Relaxed structures: Co3Ni4Cu3

Biaxial strain was applied to Co3Ni4Cu3 in the (0001) plane. Positive strain is tensile. Indices refer to the conventional cell of the ordered crystal (P3m1). The atoms and the rest of the lattice relaxed, so that the only stress is the imposed one.

Co3Ni4Cu3 (P3m1), spin-polarized, relaxed in r2SCAN:
{"group": "P3m1", "cell": {"a": 2.475, "c": 20.424}, "sites": [["Co", "1a", 0, 0, 0.1518], ["Co", "1a", 0, 0, 0.5438], ["Co", "1c", "2/3", "1/3", 0.4485], ["Cu", "1a", 0, 0, 0.7509], ["Cu", "1a", 0, 0, 0.9522], ["Cu", "1c", "2/3", "1/3", 0.6476], ["Ni", "1a", 0, 0, 0.3494], ["Ni", "1c", "2/3", "1/3", 0.0545], ["Ni", "1c", "2/3", "1/3", 0.2498], ["Ni", "1c", "2/3", "1/3", 0.8515]]}

Co3Ni4Cu3 (P3m1), -2% biaxial strain in the (0001) plane, spin-polarized, relaxed in r2SCAN:
{"group": "P3m1", "cell": {"a": 2.426, "c": 20.661}, "sites": [["Co", "1a", 0, 0, 0.1519], ["Co", "1a", 0, 0, 0.5438], ["Co", "1c", "2/3", "1/3", 0.4484], ["Cu", "1a", 0, 0, 0.7508], ["Cu", "1a", 0, 0, 0.9523], ["Cu", "1c", "2/3", "1/3", 0.6475], ["Ni", "1a", 0, 0, 0.3494], ["Ni", "1c", "2/3", "1/3", 0.0546], ["Ni", "1c", "2/3", "1/3", 0.2498], ["Ni", "1c", "2/3", "1/3", 0.8515]]}

Co3Ni4Cu3 (P3m1), -1% biaxial strain in the (0001) plane, spin-polarized, relaxed in r2SCAN:
{"group": "P3m1", "cell": {"a": 2.45, "c": 20.543}, "sites": [["Co", "1a", 0, 0, 0.1518], ["Co", "1a", 0, 0, 0.5438], ["Co", "1c", "2/3", "1/3", 0.4484], ["Cu", "1a", 0, 0, 0.7508], ["Cu", "1a", 0, 0, 0.9523], ["Cu", "1c", "2/3", "1/3", 0.6476], ["Ni", "1a", 0, 0, 0.3494], ["Ni", "1c", "2/3", "1/3", 0.0545], ["Ni", "1c", "2/3", "1/3", 0.2498], ["Ni", "1c", "2/3", "1/3", 0.8515]]}

Co3Ni4Cu3 (P3m1), +1% biaxial strain in the (0001) plane, spin-polarized, relaxed in r2SCAN:
{"group": "P3m1", "cell": {"a": 2.5, "c": 20.305}, "sites": [["Co", "1a", 0, 0, 0.1518], ["Co", "1a", 0, 0, 0.5439], ["Co", "1c", "2/3", "1/3", 0.4485], ["Cu", "1a", 0, 0, 0.7509], ["Cu", "1a", 0, 0, 0.9521], ["Cu", "1c", "2/3", "1/3", 0.6477], ["Ni", "1a", 0, 0, 0.3494], ["Ni", "1c", "2/3", "1/3", 0.0544], ["Ni", "1c", "2/3", "1/3", 0.2498], ["Ni", "1c", "2/3", "1/3", 0.8515]]}

Co3Ni4Cu3 (P3m1), +1% biaxial strain in the (0001) plane, spin-polarized, relaxed in PBEsol:
{"group": "P3m1", "cell": {"a": 2.492, "c": 20.098}, "sites": [["Co", "1a", 0, 0, 0.1523], ["Co", "1a", 0, 0, 0.5435], ["Co", "1c", "2/3", "1/3", 0.4482], ["Cu", "1a", 0, 0, 0.7505], ["Cu", "1a", 0, 0, 0.9527], ["Cu", "1c", "2/3", "1/3", 0.6468], ["Ni", "1a", 0, 0, 0.3498], ["Ni", "1c", "2/3", "1/3", 0.0552], ["Ni", "1c", "2/3", "1/3", 0.2496], ["Ni", "1c", "2/3", "1/3", 0.8515]]}

Co3Ni4Cu3 (P3m1), +2% biaxial strain in the (0001) plane, spin-polarized, relaxed in r2SCAN:
{"group": "P3m1", "cell": {"a": 2.525, "c": 20.179}, "sites": [["Co", "1a", 0, 0, 0.1518], ["Co", "1a", 0, 0, 0.5439], ["Co", "1c", "2/3", "1/3", 0.4486], ["Cu", "1a", 0, 0, 0.7509], ["Cu", "1a", 0, 0, 0.9521], ["Cu", "1c", "2/3", "1/3", 0.6477], ["Ni", "1a", 0, 0, 0.3494], ["Ni", "1c", "2/3", "1/3", 0.0544], ["Ni", "1c", "2/3", "1/3", 0.2498], ["Ni", "1c", "2/3", "1/3", 0.8515]]}

Co3Ni4Cu3 (P3m1), +2% biaxial strain in the (0001) plane, spin-polarized, relaxed in PBEsol:
{"group": "P3m1", "cell": {"a": 2.516, "c": 19.974}, "sites": [["Co", "1a", 0, 0, 0.1522], ["Co", "1a", 0, 0, 0.5436], ["Co", "1c", "2/3", "1/3", 0.4483], ["Cu", "1a", 0, 0, 0.7505], ["Cu", "1a", 0, 0, 0.9527], ["Cu", "1c", "2/3", "1/3", 0.6468], ["Ni", "1a", 0, 0, 0.3498], ["Ni", "1c", "2/3", "1/3", 0.0551], ["Ni", "1c", "2/3", "1/3", 0.2496], ["Ni", "1c", "2/3", "1/3", 0.8515]]}

Co3Ni4Cu3 (P3m1), +2% biaxial strain in the (0001) plane, other dimensions held, spin-polarized, relaxed in r2SCAN:
{"group": "P3m1", "cell": {"a": 2.525, "c": 20.424}, "sites": [["Co", "1a", 0, 0, 0.1519], ["Co", "1a", 0, 0, 0.5435], ["Co", "1c", "2/3", "1/3", 0.4484], ["Cu", "1a", 0, 0, 0.751], ["Cu", "1a", 0, 0, 0.9522], ["Cu", "1c", "2/3", "1/3", 0.6475], ["Ni", "1a", 0, 0, 0.3494], ["Ni", "1c", "2/3", "1/3", 0.0547], ["Ni", "1c", "2/3", "1/3", 0.2498], ["Ni", "1c", "2/3", "1/3", 0.8516]]}

Co3Ni4Cu3 (P3m1), +2% biaxial strain in the (0001) plane, other dimensions held, spin-polarized, relaxed in PBEsol:
{"group": "P3m1", "cell": {"a": 2.516, "c": 20.223}, "sites": [["Co", "1a", 0, 0, 0.1524], ["Co", "1a", 0, 0, 0.543], ["Co", "1c", "2/3", "1/3", 0.4481], ["Cu", "1a", 0, 0, 0.7506], ["Cu", "1a", 0, 0, 0.9529], ["Cu", "1c", "2/3", "1/3", 0.6465], ["Ni", "1a", 0, 0, 0.3498], ["Ni", "1c", "2/3", "1/3", 0.0556], ["Ni", "1c", "2/3", "1/3", 0.2496], ["Ni", "1c", "2/3", "1/3", 0.8516]]}
